Relaxed structures: AgCuAl2

In AgCuAl2, every Ag atom was replaced by Rh or Ir. Each began in the structure of AgCuAl2, and the atoms and the lattice relaxed within its symmetry.

AgCuAl2 (Pmmm), relaxed in PBEsol (VASP):
{"group": "Pmmm", "cell": {"a": 2.765, "b": 2.877, "c": 7.38}, "sites": [["Ag", "1h", 0.5, 0.5, 0.5], ["Al", "2q", 0, 0, 0.2236], ["Cu", "1f", 0.5, 0.5, 0]]}

AgCuAl2 (Pmmm), relaxed in LDA (GPAW):
{"group": "Pmmm", "cell": {"a": 2.74, "b": 2.85, "c": 7.289}, "sites": [["Ag", "1h", 0.5, 0.5, 0.5], ["Al", "2q", 0, 0, 0.2232], ["Cu", "1f", 0.5, 0.5, 0]]}

RhCuAl2 (started in P4/mmm), relaxed in LDA (GPAW):
{"group": "Pmmm", "cell": {"a": 2.941, "b": 2.946, "c": 5.894}, "sites": [["Al", "2q", 0, 0, 0.2482], ["Cu", "1f", 0.5, 0.5, 0], ["Rh", "1h", 0.5, 0.5, 0.5]]}

RhCuAl2 (started in P4/mmm), relaxed in GAM (VASP):
{"group": "Pmmm", "cell": {"a": 3.005, "b": 3.01, "c": 5.971}, "sites": [["Al", "2q", 0, 0, 0.2497], ["Cu", "1f", 0.5, 0.5, 0], ["Rh", "1h", 0.5, 0.5, 0.5]]}

IrCuAl2 (started in P4/mmm), relaxed in LDA (GPAW):
{"group": "Pmmm", "cell": {"a": 2.941, "b": 2.944, "c": 5.929}, "sites": [["Al", "2q", 0, 0, 0.2447], ["Cu", "1f", 0.5, 0.5, 0], ["Ir", "1h", 0.5, 0.5, 0.5]]}

IrCuAl2 (started in P4/mmm), relaxed in GAM (VASP):
{"group": "Pmmm", "cell": {"a": 2.993, "b": 2.996, "c": 6.003}, "sites": [["Al", "2q", 0, 0, 0.2459], ["Cu", "1f", 0.5, 0.5, 0], ["Ir", "1h", 0.5, 0.5, 0.5]]}

RhCuAl2 (Pmmm), held on the lattice of AgCuAl2, relaxed in PBEsol (VASP):
{"group": "Pmmm", "cell": {"a": 2.762, "b": 2.877, "c": 7.384}, "sites": [["Al", "2q", 0, 0, 0.2686], ["Cu", "1f", 0.5, 0.5, 0], ["Rh", "1h", 0.5, 0.5, 0.5]]}

RhCuAl2 (Pmmm), held on the lattice of AgCuAl2, relaxed in LDA (GPAW):
{"group": "Pmmm", "cell": {"a": 2.745, "b": 2.846, "c": 7.287}, "sites": [["Al", "2q", 0, 0, 0.2658], ["Cu", "1f", 0.5, 0.5, 0], ["Rh", "1h", 0.5, 0.5, 0.5]]}
